Relaxed structures from a DFT study of interstitial Cu in GaAs (F-43m)

They can include metastable forms, forms that only their symmetry keeps from distorting, and reference structures, such as a clean host or a free molecule. Many lattices were held, and may come from another functional.

A supercell with the defect (32 As, 1 Cu and 32 Ga atoms, charge +1), relaxed in r2SCAN:
65
Lattice="0 11.3437 0 -11.3437 0 0 0 0 11.3437" pbc="T T T"
Ga -5.577 0.031 0.032
Ga -0.034 0.009 0.011
Ga -2.835 2.846 0.003
Ga -8.518 2.869 0.011
Ga -0.012 5.67 0.003
Ga -8.539 8.412 0.032
As -9.915 1.408 1.407
As -1.412 4.249 1.421
As -7.093 4.266 1.427
As -4.226 7.063 1.394
As -1.429 9.93 1.427
As -4.24 1.457 1.456
As -9.964 7.077 1.456
As -7.066 9.903 1.499
Ga -2.835 0.002 2.847
Ga -11.338 2.829 2.83
Ga -8.511 5.67 2.847
Ga -2.826 5.661 2.843
Ga -8.518 0.009 2.87
Ga -5.688 2.857 2.859
Ga -5.598 8.433 2.864
Ga -0.023 8.522 2.858
As -1.412 1.422 4.248
As -9.928 4.249 4.248
As -7.093 1.428 4.265
As -4.254 4.264 4.263
As -7.089 7.087 4.255
As -1.427 7.09 4.263
As -9.935 9.93 4.265
As -4.25 9.926 4.255
Ga -0.012 0.002 5.671
Ga -8.511 2.846 5.671
Ga -2.826 2.842 5.662
Ga -5.67 5.679 5.68
Ga -0.007 5.661 5.662
Ga -8.506 8.513 5.662
Ga -2.844 8.505 5.68
Ga -5.678 11.34 5.662
As -4.226 1.395 7.062
As -9.964 1.457 7.076
As -7.089 4.256 7.087
As -1.427 4.264 7.09
As -9.901 7.063 7.063
As -4.266 7.103 7.102
As -7.091 9.928 7.081
As -1.419 9.926 7.087
Ga -8.54 0.031 8.413
Ga -5.598 2.862 8.434
Ga -0.028 8.433 8.435
Ga -0.023 2.857 8.523
Ga -8.506 5.661 8.514
Ga -2.845 5.679 8.506
Ga -5.684 8.519 8.52
Ga -2.826 11.34 8.514
As -1.429 1.428 9.929
As -7.067 1.5 9.902
As -9.935 4.266 9.929
As -4.251 4.256 9.925
As -7.091 7.082 9.927
As -1.419 7.087 9.925
As -10.006 9.904 9.902
As -4.245 9.928 9.927
Cu -7.957 10.794 10.794
Ga -5.678 5.661 11.342
Ga -2.826 8.513 11.341

A supercell with the defect (108 As, 1 Cu and 108 Ga atoms, charge +1), relaxed in r2SCAN:
217
Lattice="0 17.0155 0 -17.0155 0 0 0 0 17.0155" pbc="T T T"
Ga -11.243 0.028 0.027
Ga -5.668 0.003 0.002
Ga -0.038 0.011 0.012
Ga -2.846 2.845 0.005
Ga -14.191 2.875 0.011
Ga -11.345 5.679 0
Ga -5.671 5.677 0.001
Ga -0.009 5.682 0.005
Ga -14.182 8.504 0.003
Ga -8.505 8.506 0
Ga -2.841 8.507 0.001
Ga -11.342 11.323 0
Ga -5.67 11.342 0.001
Ga -14.208 14.077 0.029
Ga -8.488 14.178 0
Ga -2.844 14.182 0.001
As -15.592 1.413 1.413
As -4.257 1.422 1.422
As -12.762 4.27 1.428
As -7.087 4.261 1.422
As -1.418 4.254 1.419
As -15.602 7.093 1.422
As -9.925 7.09 1.418
As -4.252 7.087 1.42
As -12.763 9.92 1.421
As -7.082 9.918 1.417
As -1.426 9.921 1.423
As -9.901 12.737 1.4
As -4.255 12.76 1.419
As -7.084 15.599 1.421
As -1.434 15.597 1.429
As -9.903 1.453 1.453
As -15.634 12.737 1.455
As -12.74 15.574 1.499
Ga -2.847 0.005 2.845
Ga -5.672 2.84 2.84
Ga -0.003 2.838 2.839
Ga -14.185 5.682 2.845
Ga -8.507 5.676 2.839
Ga -2.836 5.671 2.839
Ga -11.342 8.504 2.839
Ga -5.668 8.503 2.839
Ga -0.004 8.507 2.84
Ga -14.177 11.327 2.847
Ga -8.492 11.328 2.841
Ga -2.84 11.343 2.839
Ga -5.669 14.178 2.839
Ga -8.492 17.013 2.846
Ga -14.192 0.011 2.874
Ga -11.355 2.856 2.855
Ga -11.27 14.105 2.875
Ga -0.021 14.191 2.856
As -12.762 1.427 4.269
As -7.087 1.422 4.261
As -1.419 1.419 4.255
As -15.599 4.254 4.254
As -9.925 4.262 4.263
As -4.255 4.256 4.256
As -12.762 7.094 4.26
As -7.09 7.09 4.256
As -1.421 7.089 4.257
As -15.603 9.921 4.262
As -9.924 9.922 4.255
As -4.256 9.924 4.257
As -12.766 12.753 4.263
As -7.087 12.759 4.255
As -1.428 12.759 4.263
As -15.608 15.597 4.27
As -9.918 15.6 4.262
As -4.258 15.597 4.26
Ga -11.346 0 5.679
Ga -5.671 0.001 5.677
Ga -0.009 0.005 5.683
Ga -14.185 2.845 5.682
Ga -8.507 2.839 5.675
Ga -2.836 2.84 5.672
Ga -11.344 5.679 5.679
Ga -5.672 5.674 5.673
Ga -0.003 5.671 5.671
Ga -14.181 8.507 5.677
Ga -8.506 8.507 5.675
Ga -2.838 8.507 5.674
Ga -11.339 11.335 5.678
Ga -5.672 11.341 5.675
Ga -0.003 11.343 5.676
Ga -14.18 14.182 5.679
Ga -8.499 14.175 5.678
Ga -2.843 14.18 5.679
As -15.602 1.422 7.093
As -9.925 1.418 7.09
As -4.252 1.42 7.088
As -12.762 4.259 7.094
As -7.089 4.256 7.091
As -1.42 4.256 7.091
As -15.6 7.087 7.088
As -9.925 7.094 7.094
As -4.255 7.09 7.091
As -12.762 9.924 7.093
As -7.09 9.926 7.092
As -1.421 9.924 7.092
As -15.598 12.76 7.091
As -9.923 12.758 7.089
As -4.259 12.76 7.095
As -12.762 15.597 7.093
As -7.088 15.597 7.092
As -1.424 15.597 7.094
Ga -14.182 0.003 8.504
Ga -8.505 0.001 8.505
Ga -2.841 0.001 8.507
Ga -11.341 2.84 8.504
Ga -5.667 2.839 8.503
Ga -0.004 2.84 8.508
Ga -14.18 5.677 8.507
Ga -8.505 5.676 8.506
Ga -2.837 5.674 8.508
Ga -11.341 8.512 8.511
Ga -5.672 8.508 8.508
Ga -0.003 8.503 8.504
Ga -14.18 11.342 8.506
Ga -8.506 11.343 8.51
Ga -2.839 11.341 8.507
Ga -11.34 14.176 8.504
Ga -5.675 14.178 8.511
Ga -0.004 14.178 8.505
As -12.763 1.421 9.919
As -7.082 1.417 9.918
As -1.425 1.422 9.923
As -15.602 4.261 9.923
As -9.923 4.255 9.922
As -4.255 4.256 9.925
As -12.762 7.093 9.923
As -7.09 7.092 9.926
As -1.42 7.09 9.926
As -15.596 9.918 9.918
As -9.926 9.93 9.93
As -4.256 9.926 9.926
As -12.758 12.758 9.92
As -7.094 12.762 9.929
As -1.419 12.759 9.923
As -15.6 15.599 9.92
As -9.922 15.594 9.919
As -4.256 15.597 9.924
Ga -11.341 0.001 11.323
Ga -5.669 0.001 11.341
Ga -14.176 2.847 11.328
Ga -8.491 2.843 11.327
Ga -2.839 2.839 11.343
Ga -11.338 5.679 11.334
Ga -5.671 5.676 11.341
Ga -0.003 5.676 11.343
Ga -14.18 8.506 11.341
Ga -8.506 8.511 11.342
Ga -2.839 8.507 11.341
Ga -11.344 11.346 11.346
Ga -5.674 11.343 11.342
Ga -0.006 11.328 11.328
Ga -14.179 14.178 11.323
Ga -8.51 14.18 11.345
Ga -2.842 14.175 11.335
Ga -0.01 17.013 11.328
As -9.9 1.401 12.736
As -15.632 1.453 12.739
As -15.58 12.737 12.737
As -12.759 15.596 12.744
As -4.254 1.418 12.76
As -12.764 4.263 12.753
As -7.086 4.255 12.759
As -1.427 4.262 12.761
As -15.597 7.09 12.761
As -9.922 7.089 12.758
As -4.258 7.094 12.761
As -12.758 9.92 12.758
As -7.094 9.93 12.762
As -1.419 9.922 12.76
As -9.933 12.769 12.769
As -4.253 12.758 12.759
As -7.083 15.594 12.758
As -1.426 15.6 12.754
Ga -14.207 0.028 14.079
Ga -11.269 2.876 14.105
Ga -0.039 14.106 14.106
Ga -8.487 0 14.177
Ga -2.843 0 14.182
Ga -5.668 2.84 14.177
Ga -0.019 2.856 14.191
Ga -14.179 5.679 14.181
Ga -8.498 5.679 14.174
Ga -2.843 5.679 14.18
Ga -11.34 8.504 14.176
Ga -5.675 8.512 14.177
Ga -0.003 8.504 14.178
Ga -14.179 11.323 14.177
Ga -8.51 11.346 14.18
Ga -2.842 11.335 14.175
Ga -11.351 14.187 14.186
Ga -5.668 14.176 14.176
As -7.084 1.421 15.599
As -1.433 1.427 15.598
As -12.737 1.501 15.573
As -15.607 4.27 15.598
As -9.917 4.263 15.6
As -4.258 4.259 15.598
As -12.761 7.093 15.597
As -7.087 7.093 15.598
As -1.424 7.094 15.598
As -15.601 9.92 15.599
As -9.922 9.92 15.594
As -4.257 9.924 15.598
As -12.76 12.744 15.595
As -7.084 12.758 15.594
As -1.427 12.753 15.602
As -15.679 15.574 15.576
As -9.908 15.596 15.595
As -4.257 15.597 15.598
Cu -13.627 16.464 16.463
Ga -8.492 2.847 17.012
Ga -0.011 11.327 17.013

A supercell with the defect (32 As, 1 Cu and 32 Ga atoms, charge +1), relaxed in HSE06 with r2SCAN's correction to the forces for the k-mesh:
65
Lattice="0 11.3332 0 -11.3332 0 0 0 0 11.3332" pbc="T T T"
As -9.938 1.439 1.439
As -4.239 1.417 1.417
As -7.067 4.247 1.417
As -1.416 4.25 1.4
As -9.917 7.073 1.417
As -4.234 7.068 1.401
As -7.045 9.879 1.441
As -1.413 9.901 1.417
Ga -5.655 2.83 2.831
Ga -8.493 5.659 2.822
Ga -2.826 5.658 2.83
Ga -11.331 8.488 2.831
Ga -2.827 11.326 2.822
Ga -0.043 2.876 2.876
Ga -5.609 8.441 2.877
Ga -8.493 11.326 2.869
As -7.067 1.418 4.246
As -1.416 1.4 4.249
As -9.9 4.25 4.249
As -4.24 4.244 4.243
As -7.083 7.068 4.25
As -1.41 7.074 4.243
As -9.917 9.901 4.246
As -4.234 9.917 4.25
Ga -8.493 2.822 5.66
Ga -2.826 2.829 5.659
Ga -11.33 5.658 5.659
Ga -5.655 5.658 5.659
Ga -8.493 8.496 5.66
Ga -2.826 8.487 5.659
Ga -11.322 11.326 5.66
Ga -5.663 11.325 5.66
As -9.917 1.417 7.073
As -4.234 1.401 7.068
As -1.41 4.244 7.073
As -7.083 4.25 7.068
As -9.9 7.068 7.068
As -4.24 7.074 7.073
As -7.067 9.901 7.073
As -1.417 9.917 7.068
Ga -5.609 2.876 8.442
Ga -0.044 8.441 8.442
Ga -11.331 2.83 8.488
Ga -8.493 5.659 8.497
Ga -2.826 5.658 8.488
Ga -5.654 8.486 8.487
Ga -8.492 11.325 8.452
Ga -2.826 11.325 8.497
As -7.045 1.441 9.878
As -1.413 1.418 9.901
As -9.917 4.247 9.901
As -4.234 4.25 9.917
As -7.067 7.073 9.9
As -1.417 7.068 9.917
As -9.941 9.879 9.878
As -4.239 9.901 9.9
Ga -2.827 2.822 11.326
Ga -8.493 2.868 11.326
Ga -11.322 5.659 11.326
Ga -5.663 5.659 11.326
Ga -8.492 8.451 11.326
Ga -2.826 8.496 11.326
Cu -8.491 11.325 11.325
Ga -5.619 11.325 11.326
Ga -0.035 11.326 11.326

A supercell with the defect (32 As, 1 Cu and 32 Ga atoms, charge +1), relaxed in PBEsol with r2SCAN's correction to the forces for the k-mesh:
65
Lattice="0 11.3667 0 -11.3667 0 0 0 0 11.3667" pbc="T T T"
As -9.964 1.44 1.439
As -4.255 1.421 1.421
As -7.088 4.257 1.421
As -1.42 4.262 1.401
As -9.946 7.097 1.421
As -4.247 7.089 1.403
As -7.07 9.913 1.441
As -1.414 9.931 1.421
Ga -5.671 2.84 2.84
Ga -8.518 5.676 2.827
Ga -2.834 5.675 2.838
Ga -11.365 8.512 2.84
Ga -2.835 11.359 2.827
Ga -0.044 2.884 2.885
Ga -5.626 8.466 2.886
Ga -8.518 11.359 2.869
As -7.088 1.421 4.256
As -1.42 1.402 4.262
As -9.926 4.262 4.262
As -4.252 4.257 4.256
As -7.107 7.089 4.262
As -1.415 7.094 4.256
As -9.946 9.931 4.256
As -4.247 9.949 4.262
Ga -8.518 2.827 5.677
Ga -2.834 2.837 5.676
Ga -11.363 5.675 5.676
Ga -5.672 5.675 5.676
Ga -8.518 8.524 5.677
Ga -2.834 8.513 5.676
Ga -11.352 11.359 5.677
Ga -5.683 11.359 5.677
As -9.946 1.421 7.096
As -4.247 1.403 7.088
As -7.107 4.263 7.088
As -1.415 4.257 7.093
As -9.928 7.089 7.088
As -4.252 7.094 7.093
As -7.088 9.93 7.096
As -1.421 9.949 7.088
Ga -11.365 2.84 8.513
Ga -5.626 2.885 8.467
Ga -8.518 5.676 8.524
Ga -2.834 5.675 8.513
Ga -5.67 8.51 8.511
Ga -0.044 8.466 8.467
Ga -8.517 11.358 8.485
Ga -2.835 11.359 8.524
As -7.07 1.442 9.912
As -1.414 1.421 9.93
As -9.946 4.257 9.93
As -4.247 4.263 9.948
As -7.088 7.097 9.93
As -1.421 7.089 9.948
As -9.966 9.913 9.912
As -4.254 9.93 9.93
Ga -2.835 2.827 11.36
Ga -8.518 2.868 11.36
Ga -11.352 5.676 11.36
Ga -5.683 5.676 11.359
Ga -8.517 8.484 11.359
Ga -2.835 8.524 11.359
Cu -8.516 11.357 11.357
Ga -5.643 11.358 11.359
Ga -0.027 11.359 11.36
